Relaxed structures: In2TeS

In In2TeS, every S atom was replaced by N, O or P. Each began in the structure of In2TeS, and the atoms and the lattice relaxed within its symmetry.

In2TeS (Ima2), unstable to distortion according to a learned potential, relaxed in LDA (SIESTA):
{"group": "Ima2", "cell": {"a": 6.701, "b": 8.065, "c": 8.051}, "sites": [["In", "4a", 0, 0, 0.251], ["In", "4a", 0, 0, 0.7646], ["S", "4b", 0.25, 0.1664, 0.9242], ["Te", "4b", 0.25, 0.6914, 0.0601]]}

In2TeN (Imma), unstable to distortion according to a learned potential, relaxed in PBE (VASP):
{"group": "Imma", "cell": {"a": 6.526, "b": 7.026, "c": 10.783}, "sites": [["In", "8g", 0.25, 0.0361, 0.25], ["N", "4e", 0, 0.25, 0.2213], ["Te", "4e", 0, 0.25, 0.606]]}

In2TeO (Ima2), unstable to distortion according to a learned potential, relaxed in PBE (VASP):
{"group": "Ima2", "cell": {"a": 6.361, "b": 9.661, "c": 8.035}, "sites": [["In", "4a", 0, 0, 0.1936], ["In", "4a", 0, 0, 0.779], ["O", "4b", 0.25, 0.052, 0.9459], ["Te", "4b", 0.25, 0.6776, 0.0816]]}

In2TeP (Imma), unstable to distortion according to a learned potential, relaxed in PBE (VASP):
{"group": "Imma", "cell": {"a": 6.996, "b": 7.168, "c": 9.065}, "sites": [["In", "8g", 0.25, 0.0257, 0.75], ["P", "4e", 0, 0.25, 0.8956], ["Te", "4e", 0, 0.25, 0.4119]]}

In2TeP (Imma), unstable to distortion according to a learned potential, relaxed in LDA (SIESTA):
{"group": "Imma", "cell": {"a": 6.874, "b": 7.047, "c": 8.455}, "sites": [["In", "8g", 0.25, 0.0273, 0.75], ["P", "4e", 0, 0.25, 0.9105], ["Te", "4e", 0, 0.25, 0.417]]}
